Relaxed structures: SiO2

In SiO2, one Si atom in 8 was replaced by Li or P. All runs used one cell of 24 atoms, in which the atoms and the lattice relaxed.

Li substituting for Si in SiO2 (P42/mnm), 1 in 8, spin-polarized, relaxed in r2SCAN:
{"group": "Immm", "cell": {"a": 5.923, "b": 5.995, "c": 10.774}, "sites": [["Li", "2a", 0, 0, 0], ["O", "4g", 0, 0.3124, 0], ["O", "4h", 0, 0.3077, 0.5], ["O", "8l", 0, 0.3035, 0.2461], ["O", "8m", 0.1926, 0, 0.3764], ["O", "8m", 0.2079, 0, 0.1373], ["Si", "2c", 0, 0, 0.5], ["Si", "4i", 0, 0, 0.2474], ["Si", "4j", 0, 0.5, 0.1215], ["Si", "4j", 0, 0.5, 0.3737]]}

Li substituting for Si in SiO2 (P42/mnm), 1 in 8, spin-polarized, relaxed in PBEsol (doubtful):
{"group": "Immm", "cell": {"a": 5.931, "b": 6.01, "c": 10.8}, "sites": [["Li", "2a", 0, 0, 0], ["O", "4g", 0, 0.3128, 0], ["O", "4h", 0, 0.3071, 0.5], ["O", "8l", 0, 0.3038, 0.2462], ["O", "8m", 0.1925, 0, 0.3759], ["O", "8m", 0.2081, 0, 0.1366], ["Si", "2c", 0, 0, 0.5], ["Si", "4i", 0, 0, 0.246], ["Si", "4j", 0, 0.5, 0.1214], ["Si", "4j", 0, 0.5, 0.3734]]}

P substituting for Si in SiO2 (P42/mnm), 1 in 8, spin-polarized, relaxed in r2SCAN:
{"group": "Immm", "cell": {"a": 5.943, "b": 5.974, "c": 10.773}, "sites": [["O", "4g", 0, 0.3124, 0], ["O", "4h", 0, 0.3081, 0.5], ["O", "8l", 0, 0.3063, 0.2495], ["O", "8m", 0.193, 0, 0.3759], ["O", "8m", 0.1973, 0, 0.1315], ["P", "2a", 0, 0, 0], ["Si", "2c", 0, 0, 0.5], ["Si", "4i", 0, 0, 0.2523], ["Si", "4j", 0, 0.5, 0.126], ["Si", "4j", 0, 0.5, 0.3741]]}

P substituting for Si in SiO2 (P42/mnm), 1 in 8, spin-polarized, relaxed in PBEsol:
{"group": "Immm", "cell": {"a": 5.955, "b": 5.981, "c": 10.811}, "sites": [["O", "4g", 0, 0.3116, 0], ["O", "4h", 0, 0.3079, 0.5], ["O", "8l", 0, 0.3061, 0.2496], ["O", "8m", 0.1932, 0, 0.3759], ["O", "8m", 0.1972, 0, 0.1311], ["P", "2a", 0, 0, 0], ["Si", "2c", 0, 0, 0.5], ["Si", "4i", 0, 0, 0.2521], ["Si", "4j", 0, 0.5, 0.1261], ["Si", "4j", 0, 0.5, 0.3742]]}
